Computed properties of BiPTe2I2 (Pm)

BiPTe2I2 was modelled from BiAsSe2I2 (Pm) by replacing As by P, then replacing Se by Te.

How was it computed?
r2SCAN+D3(BJ): meta-GGA DFT (our DFT code), gave the structure
r2SCAN0: hybrid DFT (our DFT code), at the r2SCAN+D3(BJ) geometry
rVV10: plane-wave DFT (our DFT code), relaxed for itself

Computing times, on virtual CPUs of a shared AMD EPYC server
Method | k-points | One run
r2SCAN+D3(BJ) (our DFT code) | 4×7×4 | 94 s on 1 CPU
r2SCAN+D3(BJ) (VASP) | 4×7×4 | not given
rVV10 (our DFT code) | 4×7×4 | 68 s on 1 CPU
r2SCAN (our DFT code) | 4×7×4 | 55 s on 1 CPU
r2SCAN0 (our DFT code) | 2×4×2 | 2 min on 1 CPU
One run is the wall time to compute the 6-atom cell from scratch, at fixed geometry with those k-points, plus any analysis of its bands, orbitals and charges, which differs between methods.

Spin-orbit coupling is left out of the properties listed below, though the crystal holds Bi, I and Te. The formation energy's elemental references include the I2 molecule and orthorhombic P. r2SCAN0 is a global hybrid on r2SCAN. r2SCAN0 typically makes a semiconductor's gap 0.7 eV too wide.

What does the calculation predict?
Method | Band gap (eV) | Formation energy (eV/atom) | Volume per atom (Å³) | Bulk modulus (GPa)
r2SCAN+D3(BJ) | 0.87 | −0.277 | 35.24 | n/a
r2SCAN0 | 1.78 | n/a | n/a | n/a
rVV10 | 0.65 | −0.310 | 35.79 | 23

In r2SCAN+D3(BJ) the gap is nearly direct; the valence edge is mainly Te p. PBEsol+D3 in the program GPAW disagrees on the volume per atom, giving 32.53 Å³. The hybrid HSE06+D3(BJ) in our DFT code has no result, as its relaxation didn't settle in 14 steps. The hybrid HSE06+D3(BJ) in the program VASP has no result, as its relaxation didn't settle in 14 steps.

What is known of its stability?
At 0 K, r2SCAN+D3(BJ) finds no imaginary vibration at the zone centre.

Where are the atoms?
The crystal is monoclinic, Pm (No. 6), with a = 6.905 Å, b = 4.132 Å, c = 7.416 Å, β = 92.2°. Its sites are P 1b (0.992, 1/2, 0.565); Te 1a (0.768, 0, 0.660), 1b (0.248, 1/2, 0.824); I 1a (0.264, 0, 0.370), 1b (0.703, 1/2, 0.166); Bi 1a (0.004, 0, 0.019).